Relaxed structures: Nb6Mn5Ru

Films of Nb6Mn5Ru with (001) faces were cut to different thicknesses. Each has the bulk's composition, and bare surfaces. Indices refer to the conventional cell of the ordered crystal (Immm). On the cubic axes of the simpler crystal in which Mn and Ru aren't told apart, (001) is of the type {110}. The in-plane lattice was held at the bulk's, and all atoms relaxed.

The (001) surface of Nb6Mn5Ru (Immm), 6.5 Å film, spin-polarized, relaxed in PBEsol:
12
Lattice="4.3116 0 0 0 6.103 0 0 0 17.3742" pbc="T T F"
Nb 0 1.562 6.455
Nb 0 4.541 6.455
Mn 2.156 0 6.669
Mn 2.156 3.052 6.714
Ru 0 0 8.687
Nb 2.156 1.561 8.687
Mn 0 3.052 8.687
Nb 2.156 4.542 8.687
Mn 2.156 0 10.706
Mn 2.156 3.052 10.66
Nb 0 1.562 10.92
Nb 0 4.541 10.92

The (001) surface of Nb6Mn5Ru (Immm), 6.5 Å film, spin-polarized, relaxed in r2SCAN (doubtful):
12
Lattice="4.3442 0 0 0 6.1461 0 0 0 17.3742" pbc="T T F"
Nb 0 1.541 6.326
Nb 0 4.605 6.326
Mn 2.172 0 6.542
Mn 2.172 3.073 6.609
Ru 0 0 8.687
Nb 2.172 1.543 8.687
Mn 0 3.073 8.687
Nb 2.172 4.603 8.687
Mn 2.172 0 10.832
Mn 2.172 3.073 10.765
Nb 0 1.541 11.048
Nb 0 4.605 11.048

The (001) surface of Nb6Mn5Ru (Immm), 12.9 Å film, relaxed in PBEsol:
24
Lattice="4.3116 0 0 0 6.103 0 0 0 23.8323" pbc="T T F"
Nb 0 1.552 6.465
Nb 0 4.551 6.465
Mn 2.156 0 6.75
Mn 2.156 3.052 6.745
Ru 0 0 8.682
Nb 2.156 1.558 8.662
Mn 0 3.052 8.671
Nb 2.156 4.545 8.662
Mn 2.156 0 10.851
Nb 0 1.544 10.873
Mn 2.156 3.052 10.854
Nb 0 4.559 10.873
Mn 0 0 12.979
Nb 2.156 1.507 12.959
Mn 0 3.052 12.981
Nb 2.156 4.596 12.959
Mn 2.156 0 15.161
Nb 0 1.493 15.17
Ru 2.156 3.052 15.15
Nb 0 4.61 15.17
Mn 0 0 17.087
Mn 0 3.052 17.083
Nb 2.156 1.5 17.367
Nb 2.156 4.603 17.367

The (001) surface of Nb6Mn5Ru (Immm), 12.9 Å film, relaxed in r2SCAN:
24
Lattice="4.3442 0 0 0 6.1461 0 0 0 23.8323" pbc="T T F"
Nb 0 1.562 6.416
Nb 0 4.584 6.416
Mn 2.172 0 6.704
Mn 2.172 3.073 6.708
Nb 2.172 1.568 8.632
Nb 2.172 4.578 8.632
Ru 0 0 8.657
Mn 0 3.073 8.652
Mn 2.172 0 10.847
Mn 2.172 3.073 10.846
Nb 0 1.557 10.862
Nb 0 4.589 10.862
Mn 0 0 12.987
Nb 2.172 1.516 12.97
Mn 0 3.073 12.986
Nb 2.172 4.63 12.97
Mn 2.172 0 15.181
Nb 0 1.505 15.201
Ru 2.172 3.073 15.175
Nb 0 4.641 15.201
Mn 0 0 17.124
Mn 0 3.073 17.128
Nb 2.172 1.511 17.416
Nb 2.172 4.636 17.416

The (001) surface of Nb6Mn5Ru (Immm), 19.4 Å film, relaxed in PBEsol:
36
Lattice="4.3116 0 0 0 6.103 0 0 0 30.2905" pbc="T T F"
Nb 0 1.551 6.465
Nb 0 4.552 6.465
Mn 2.156 3.052 6.75
Mn 2.156 0 6.754
Ru 0 0 8.686
Nb 2.156 1.558 8.661
Mn 0 3.052 8.675
Nb 2.156 4.545 8.661
Mn 2.156 0 10.859
Nb 0 1.546 10.87
Mn 2.156 3.052 10.859
Nb 0 4.557 10.87
Mn 0 0 12.996
Nb 2.156 1.509 12.957
Mn 0 3.052 12.996
Nb 2.156 4.594 12.957
Mn 2.156 0 15.145
Nb 0 1.488 15.145
Ru 2.156 3.052 15.145
Nb 0 4.615 15.145
Mn 0 0 17.294
Nb 2.156 1.509 17.333
Mn 0 3.052 17.294
Nb 2.156 4.594 17.333
Mn 2.156 0 19.432
Nb 0 1.546 19.42
Mn 2.156 3.052 19.431
Nb 0 4.557 19.42
Ru 0 0 21.605
Nb 2.156 1.558 21.63
Mn 0 3.052 21.616
Nb 2.156 4.545 21.63
Mn 2.156 0 23.536
Mn 2.156 3.052 23.541
Nb 0 1.551 23.825
Nb 0 4.552 23.825

The (001) surface of Nb6Mn5Ru (Immm), 19.4 Å film, relaxed in r2SCAN:
36
Lattice="4.3442 0 0 0 6.1461 0 0 0 30.2905" pbc="T T F"
Nb 0 1.562 6.389
Nb 0 4.584 6.389
Mn 2.172 0 6.685
Mn 2.172 3.073 6.687
Ru 0 0 8.634
Nb 2.172 1.568 8.603
Mn 0 3.073 8.628
Nb 2.172 4.578 8.603
Mn 2.172 0 10.826
Nb 0 1.557 10.834
Mn 2.172 3.073 10.824
Nb 0 4.589 10.834
Nb 2.172 1.519 12.939
Nb 2.172 4.627 12.939
Mn 0 0 12.98
Mn 0 3.073 12.976
Mn 2.172 0 15.145
Nb 0 1.499 15.145
Ru 2.172 3.073 15.145
Nb 0 4.647 15.145
Mn 0 0 17.311
Mn 0 3.073 17.314
Nb 2.172 1.519 17.351
Nb 2.172 4.627 17.351
Mn 2.172 0 19.464
Nb 0 1.557 19.457
Mn 2.172 3.073 19.466
Nb 0 4.589 19.457
Ru 0 0 21.656
Nb 2.172 1.568 21.687
Mn 0 3.073 21.662
Nb 2.172 4.578 21.687
Mn 2.172 0 23.605
Mn 2.172 3.073 23.603
Nb 0 1.562 23.902
Nb 0 4.584 23.902
